Relaxed structures: RuRh8

The outermost plane of Rh on both faces of a (100) film of RuRh8 was replaced by Co, Ni or Au. The film has 18 atoms in its cell. They relaxed, at the in-plane lattice that an earlier step gave it.

A (100) film of RuRh8, about 8 Å thick ({110} on the underlying cubic axes), relaxed in PBEsol:
18
Lattice="3.7751 0 0 0 8.0173 0 0 0 19.7113" pbc="T T F"
Rh 0 0 6.641
Rh 0 2.698 6.629
Rh 0 5.32 6.629
Ru 1.888 4.009 7.843
Rh 1.888 1.341 7.867
Rh 1.888 6.677 7.867
Rh 0 0 9.198
Rh 0 2.689 9.154
Rh 0 5.329 9.154
Rh 1.888 4.009 10.513
Rh 1.888 1.32 10.558
Rh 1.888 6.697 10.558
Rh 0 2.668 11.844
Rh 0 5.349 11.844
Ru 0 0 11.868
Rh 1.888 1.311 13.082
Rh 1.888 4.009 13.071
Rh 1.888 6.706 13.082

A (100) film of RuRh8, about 8 Å thick ({110} on the underlying cubic axes), relaxed in r2SCAN:
18
Lattice="3.7751 0 0 0 8.0173 0 0 0 19.7113" pbc="T T F"
Rh 0 0 6.616
Rh 0 2.699 6.601
Rh 0 5.318 6.601
Ru 1.888 4.009 7.826
Rh 1.888 1.339 7.854
Rh 1.888 6.678 7.854
Rh 0 2.689 9.135
Rh 0 5.329 9.135
Rh 0 0 9.188
Rh 1.888 4.009 10.524
Rh 1.888 1.32 10.576
Rh 1.888 6.697 10.576
Ru 0 0 11.885
Rh 0 2.669 11.857
Rh 0 5.348 11.857
Rh 1.888 1.31 13.11
Rh 1.888 4.009 13.096
Rh 1.888 6.708 13.11

A (100) film of RuRh8, about 8 Å thick ({110} on the underlying cubic axes), with Co for the outermost Rh, spin-polarized, relaxed in PBEsol:
18
Lattice="3.7751 0 0 0 8.0173 0 0 0 19.4535" pbc="T T F"
Co 0 2.727 6.633
Co 0 5.29 6.633
Co 0 0 6.653
Rh 1.888 1.357 7.635
Rh 1.888 6.66 7.635
Ru 1.888 4.009 7.694
Rh 0 0 9.084
Rh 0 2.684 9.062
Rh 0 5.333 9.062
Rh 1.888 1.324 10.392
Rh 1.888 4.009 10.37
Rh 1.888 6.693 10.392
Ru 0 0 11.76
Rh 0 2.652 11.818
Rh 0 5.366 11.818
Co 1.888 1.281 12.82
Co 1.888 4.009 12.801
Co 1.888 6.736 12.82

A (100) film of RuRh8, about 8 Å thick ({110} on the underlying cubic axes), with Co for the outermost Rh, spin-polarized, relaxed in r2SCAN:
18
Lattice="3.7751 0 0 0 8.0173 0 0 0 19.4535" pbc="T T F"
Co 0 0 6.606
Co 0 2.702 6.586
Co 0 5.315 6.586
Rh 1.888 1.352 7.602
Rh 1.888 6.665 7.602
Ru 1.888 4.009 7.682
Rh 0 0 9.084
Rh 0 2.686 9.051
Rh 0 5.331 9.051
Rh 1.888 1.322 10.402
Rh 1.888 4.009 10.37
Rh 1.888 6.695 10.402
Ru 0 0 11.771
Rh 0 2.656 11.851
Rh 0 5.361 11.851
Co 1.888 4.009 12.847
Co 1.888 1.306 12.867
Co 1.888 6.711 12.867

A (100) film of RuRh8, about 8 Å thick ({110} on the underlying cubic axes), with Ni for the outermost Rh, spin-polarized, relaxed in PBEsol:
18
Lattice="3.7751 0 0 0 8.0173 0 0 0 19.4535" pbc="T T F"
Ni 0 0 6.646
Ni 0 2.733 6.626
Ni 0 5.285 6.626
Rh 1.888 1.354 7.706
Ru 1.888 4.009 7.74
Rh 1.888 6.663 7.706
Rh 0 0 9.083
Rh 0 2.687 9.051
Rh 0 5.33 9.051
Rh 1.888 1.321 10.403
Rh 1.888 4.009 10.37
Rh 1.888 6.696 10.403
Ru 0 0 11.713
Rh 0 2.654 11.748
Rh 0 5.363 11.748
Ni 1.888 1.276 12.827
Ni 1.888 4.009 12.808
Ni 1.888 6.741 12.827

A (100) film of RuRh8, about 8 Å thick ({110} on the underlying cubic axes), with Ni for the outermost Rh, spin-polarized, relaxed in r2SCAN (doubtful):
18
Lattice="3.7751 0 0 0 8.0173 0 0 0 19.4535" pbc="T T F"
Ni 0 0 6.598
Ni 0 2.721 6.578
Ni 0 5.296 6.578
Rh 1.888 1.361 7.655
Ru 1.888 4.009 7.73
Rh 1.888 6.656 7.655
Rh 0 2.687 9.029
Rh 0 5.33 9.029
Rh 0 0 9.062
Rh 1.888 1.322 10.425
Rh 1.888 4.009 10.392
Rh 1.888 6.696 10.425
Ru 0 0 11.723
Rh 0 2.648 11.799
Rh 0 5.37 11.799
Ni 1.888 1.287 12.876
Ni 1.888 4.009 12.855
Ni 1.888 6.73 12.876

A (100) film of RuRh8, about 8 Å thick ({110} on the underlying cubic axes), with Au for the outermost Rh, relaxed in PBEsol:
18
Lattice="3.7751 0 0 0 8.0173 0 0 0 19.4535" pbc="T T F"
Au 0 2.678 6.22
Au 0 5.339 6.22
Au 0 0 6.263
Rh 1.888 1.353 7.757
Ru 1.888 4.009 7.784
Rh 1.888 6.665 7.757
Rh 0 2.692 9.011
Rh 0 5.326 9.011
Rh 0 0 9.087
Rh 1.888 1.317 10.443
Rh 1.888 4.009 10.367
Rh 1.888 6.7 10.443
Ru 0 0 11.669
Rh 0 2.656 11.696
Rh 0 5.361 11.696
Au 1.888 1.33 13.233
Au 1.888 4.009 13.191
Au 1.888 6.687 13.233

A (100) film of RuRh8, about 8 Å thick ({110} on the underlying cubic axes), with Au for the outermost Rh, relaxed in r2SCAN:
18
Lattice="3.7751 0 0 0 8.0173 0 0 0 19.4535" pbc="T T F"
Au 0 2.679 6.149
Au 0 5.338 6.149
Au 0 0 6.193
Rh 1.888 1.354 7.734
Rh 1.888 6.664 7.734
Ru 1.888 4.009 7.772
Rh 0 2.692 8.988
Rh 0 5.325 8.988
Rh 0 0 9.071
Rh 1.888 4.009 10.382
Rh 1.888 1.316 10.465
Rh 1.888 6.701 10.465
Ru 0 0 11.682
Rh 0 2.655 11.719
Rh 0 5.362 11.719
Au 1.888 1.33 13.305
Au 1.888 4.009 13.261
Au 1.888 6.688 13.305
